Relaxed structures: Re3As7

In Re3As7, one As atom in 28 (next to 1 As and 3 Re) was replaced by Ge, Sn or Sb. All runs used one cell of 40 atoms, in which the atoms and the lattice relaxed.

Re3As7 (Im-3m), relaxed in r2SCAN (VASP):
{"group": "Im-3m", "cell": {"a": 8.797}, "sites": [["As", "12d", 0, 0.25, 0.5], ["As", "16f", 0.1659, 0.1659, 0.1659], ["Re", "12e", 0, 0, 0.3406]]}

Re3As7 (Im-3m), relaxed in PBEsol (VASP):
{"group": "Im-3m", "cell": {"a": 8.76}, "sites": [["As", "12d", 0, 0.25, 0.5], ["As", "16f", 0.166, 0.166, 0.166], ["Re", "12e", 0, 0, 0.3405]]}

Ge substituting for As (next to 1 As and 3 Re) in Re3As7 (Im-3m), 1 in 28, relaxed in r2SCAN (VASP):
{"group": "R3m", "cell": {"a": 12.43, "c": 15.223}, "sites": [["As", "3a", 0, 0, 0.3326], ["As", "3a", 0, 0, 0.6664], ["As", "3a", 0, 0, 0.8345], ["As", "9b", 0.1087, 0.2175, 0.0561], ["As", "9b", 0.1101, 0.2202, 0.5551], ["As", "9b", 0.222, 0.111, 0.4445], ["As", "9b", 0.2221, 0.4442, 0.6111], ["As", "18c", 0.0837, 0.4166, 0.4167], ["As", "18c", 0.0843, 0.4172, 0.9166], ["Ge", "3a", 0, 0, 0.1658], ["Re", "9b", 0.1062, 0.5531, 0.0536], ["Re", "9b", 0.1073, 0.5537, 0.5537], ["Re", "9b", 0.2185, 0.4371, 0.7791], ["Re", "9b", 0.2197, 0.4395, 0.2804]]}

Ge substituting for As (next to 1 As and 3 Re) in Re3As7 (Im-3m), 1 in 28, relaxed in PBEsol (VASP):
{"group": "R3m", "cell": {"a": 12.378, "c": 15.161}, "sites": [["As", "3a", 0, 0, 0.3326], ["As", "3a", 0, 0, 0.6666], ["As", "3a", 0, 0, 0.8344], ["As", "9b", 0.1089, 0.2179, 0.0561], ["As", "9b", 0.1102, 0.2204, 0.5552], ["As", "9b", 0.222, 0.4441, 0.611], ["As", "9b", 0.2222, 0.4443, 0.111], ["As", "18c", 0.0838, 0.4166, 0.4168], ["As", "18c", 0.0843, 0.4173, 0.9166], ["Ge", "3a", 0, 0, 0.1661], ["Re", "9b", 0.1061, 0.5531, 0.0536], ["Re", "9b", 0.1072, 0.5536, 0.5536], ["Re", "9b", 0.2185, 0.4371, 0.7791], ["Re", "9b", 0.2198, 0.4395, 0.2804]]}

Sn substituting for As (next to 1 As and 3 Re) in Re3As7 (Im-3m), 1 in 28, relaxed in r2SCAN (VASP):
{"group": "R3m", "cell": {"a": 12.47, "c": 15.274}, "sites": [["As", "3a", 0, 0, 0.344], ["As", "3a", 0, 0, 0.6665], ["As", "3a", 0, 0, 0.8343], ["As", "9b", 0.1078, 0.2157, 0.0546], ["As", "9b", 0.1096, 0.2192, 0.5548], ["As", "9b", 0.2207, 0.4414, 0.1112], ["As", "9b", 0.2214, 0.4427, 0.6098], ["As", "18c", 0.0842, 0.4168, 0.9166], ["As", "18c", 0.0848, 0.4168, 0.4162], ["Re", "9b", 0.1047, 0.5523, 0.055], ["Re", "9b", 0.1088, 0.5544, 0.5533], ["Re", "9b", 0.2158, 0.4316, 0.7762], ["Re", "9b", 0.22, 0.44, 0.2803], ["Sn", "3a", 0, 0, 0.1733]]}

Sn substituting for As (next to 1 As and 3 Re) in Re3As7 (Im-3m), 1 in 28, relaxed in PBEsol (VASP):
{"group": "R3m", "cell": {"a": 12.416, "c": 15.207}, "sites": [["As", "3a", 0, 0, 0.3438], ["As", "3a", 0, 0, 0.6665], ["As", "3a", 0, 0, 0.8342], ["As", "9b", 0.1082, 0.2164, 0.0546], ["As", "9b", 0.1097, 0.2195, 0.5549], ["As", "9b", 0.2207, 0.4414, 0.1111], ["As", "9b", 0.2213, 0.4427, 0.6098], ["As", "18c", 0.0842, 0.4168, 0.9165], ["As", "18c", 0.0849, 0.417, 0.4163], ["Re", "9b", 0.1047, 0.5523, 0.0548], ["Re", "9b", 0.1085, 0.5543, 0.5532], ["Re", "9b", 0.2159, 0.4318, 0.7764], ["Re", "9b", 0.2199, 0.4398, 0.2803], ["Sn", "3a", 0, 0, 0.1733]]}

Sb substituting for As (next to 1 As and 3 Re) in Re3As7 (Im-3m), 1 in 28, relaxed in r2SCAN (VASP):
{"group": "R3m", "cell": {"a": 12.481, "c": 15.286}, "sites": [["As", "3a", 0, 0, 0.3444], ["As", "3a", 0, 0, 0.6664], ["As", "3a", 0, 0, 0.8339], ["As", "9b", 0.1099, 0.2198, 0.0539], ["As", "9b", 0.1101, 0.2202, 0.5552], ["As", "9b", 0.2214, 0.4429, 0.1117], ["As", "9b", 0.222, 0.444, 0.61], ["As", "18c", 0.0834, 0.4163, 0.9168], ["As", "18c", 0.0843, 0.4168, 0.4162], ["Re", "9b", 0.1046, 0.5523, 0.0548], ["Re", "9b", 0.1078, 0.5539, 0.5525], ["Re", "9b", 0.217, 0.434, 0.7768], ["Re", "9b", 0.2202, 0.4404, 0.2806], ["Sb", "3a", 0, 0, 0.1712]]}

Sb substituting for As (next to 1 As and 3 Re) in Re3As7 (Im-3m), 1 in 28, relaxed in PBEsol (VASP):
{"group": "R3m", "cell": {"a": 12.428, "c": 15.22}, "sites": [["As", "3a", 0, 0, 0.3446], ["As", "3a", 0, 0, 0.6664], ["As", "3a", 0, 0, 0.8337], ["As", "9b", 0.11, 0.2199, 0.0539], ["As", "9b", 0.1102, 0.2204, 0.5553], ["As", "9b", 0.2212, 0.4425, 0.1116], ["As", "9b", 0.222, 0.4439, 0.6099], ["As", "18c", 0.0834, 0.4163, 0.9167], ["As", "18c", 0.0844, 0.4168, 0.4163], ["Re", "9b", 0.1047, 0.5524, 0.0547], ["Re", "9b", 0.1076, 0.5538, 0.5524], ["Re", "9b", 0.2171, 0.4341, 0.7769], ["Re", "9b", 0.2201, 0.4401, 0.2805], ["Sb", "3a", 0, 0, 0.1718]]}
